Orthorhombic Na2Tl3MnF9 from first principles

The starting structure is that of Tl5TiF9 (Pmc21), with Ti replaced by Mn, and the Tl on one of its sites replaced by Na.

VASP relaxed the atoms and the lattice in PBE+U, with PBE PAW potentials (F, Na_pv, Mn_pv, Tl_d), a 520 eV cutoff, Gaussian smearing of 0.05 eV, U = 3.9 eV on Mn d and 3×2×4 k-points along the computed cell's own vectors. r2SCAN was run once at that geometry, with no U, from the same starting spins. The spins are collinear and spin–orbit coupling is left out, so no moment has an orbital part. An atom's moment is the part within a sphere round it, so the atoms' moments needn't add up to the cell's. In a test, such moments on V to Ni lay typically 0.2 to 0.4 μB from measured ordered moments. In a test, a search of spin orders like the one below ended with antiparallel spins for three in four known antiferromagnets, and with parallel ones for seven in eight ferromagnets.

Computing times, on virtual CPUs of a shared Intel Xeon server
Method | k-points | Work | Runs | Total CPU time
PBE+U (VASP) | 3×2×4 | 1 cell of 30 atoms, relaxed | 4 | 4.8 h
r2SCAN (VASP) | 3×2×4 | 1 cell of 30 atoms, fixed geometry | 1 | 3.4 h
A total includes any relaxation, mostly from another method's geometry, and further runs for band edges, spin states, other properties or references, whose cells and meshes can differ.

The atoms moved far, or the cell changed much in shape, as it relaxed. So its bonds may not be those of the starting structure. The PBE+U formation energy is against the pure elements, each relaxed by the same method but with no U on Mn. It includes the fitted corrections of Wang et al. (2021) that the Materials Project uses: −0.462 eV for each F and −1.668 eV for each Mn. In a test on known compounds, such values lay typically 0.05 eV per atom from measured enthalpies, and over 0.18 in one case of ten. It doesn't show whether the crystal is stable against other compounds.

Property | Method and value
Net spin moment of the 30-atom cell | PBE+U gives 6.00 μB, r2SCAN gives 6.00 μB
Formation energy | PBE+U gives −2.495 eV/atom
Volume | PBE+U gives 17.38 Å³ per atom

In PBE+U the state given has parallel spins, and a gap at the computed k-points. Its spins started with sizes of 5 μB on Mn. The crystal was first relaxed from a start with parallel spins, and one other pattern of signs was then tried at that geometry. The first state is the one given. The other had antiparallel spins that cancel, and lay within 1 meV per atom of Mn of it, above or below. So small a difference leaves the true order open. The relaxation kept the symmetry of the atoms and their starting spins. Any distortions of under 0.02 Å were then averaged out.

The crystal is orthorhombic, Pmc21 (No. 26), with a = 7.567 Å, b = 11.054 Å, c = 6.234 Å. These and the sites are of the conventional cell, and the computed one has 30 atoms.

Element | Site | Position | Spin moment in PBE+U (μB) | Spin moment in r2SCAN (μB)
F | 2a | 0, 0.0228, 0.0139 | 0.00 | 0.02
F | 4c | 0.1712, 0.1965, 0.2091 | −0.01 | 0.01
F | 2b | 1/2, 0.0185, 0.2102 | 0.00 | 0.00
F | 2b | 1/2, 0.4969, 0.2552 | 0.00 | 0.00
F | 4c | 0.1751, 0.1807, 0.7893 | −0.01 | 0.02
F | 2a | 0, 0.6448, 0.4762 | 0.00 | 0.03
F | 2b | 1/2, 0.2442, 0.4909 | 0.00 | 0.00
Na | 4c | 0.2953, 0.0756, 0.4856 | 0.00 | 0.00
Mn | 2a | 0, 0.1894, 0.9963 | 2.98 | 2.82
Tl | 4c | 0.2583, 0.5961, 0.0131 | 0.00 | 0.00
Tl | 2b | 1/2, 0.2326, 0.0222 | 0.00 | 0.00